Relaxed structures: Sn2SiGeO8

In Sn2SiGeO8, every Sn atom was replaced by Zr or Hf. Each began in the structure of Sn2SiGeO8, and the atoms and the lattice relaxed within its symmetry.

Zr2SiGeO8 (Pmmm), unstable to distortion according to a learned potential, relaxed in PBEsol (VASP):
{"group": "Pmmm", "cell": {"a": 3.024, "b": 6.512, "c": 6.64}, "sites": [["Ge", "1a", 0, 0, 0], ["O", "2o", 0.5, 0.1813, 0], ["O", "2p", 0.5, 0.2783, 0.5], ["O", "2q", 0, 0, 0.3177], ["O", "2r", 0, 0.5, 0.1978], ["Si", "1d", 0.5, 0, 0.5], ["Zr", "1f", 0.5, 0.5, 0], ["Zr", "1g", 0, 0.5, 0.5]]}

Hf2SiGeO8 (Pmmm), unstable to distortion according to a learned potential, relaxed in PBEsol (VASP):
{"group": "Pmmm", "cell": {"a": 3.005, "b": 6.469, "c": 6.599}, "sites": [["Ge", "1a", 0, 0, 0], ["Hf", "1f", 0.5, 0.5, 0], ["Hf", "1g", 0, 0.5, 0.5], ["O", "2o", 0.5, 0.1827, 0], ["O", "2p", 0.5, 0.2806, 0.5], ["O", "2q", 0, 0, 0.3173], ["O", "2r", 0, 0.5, 0.1979], ["Si", "1d", 0.5, 0, 0.5]]}
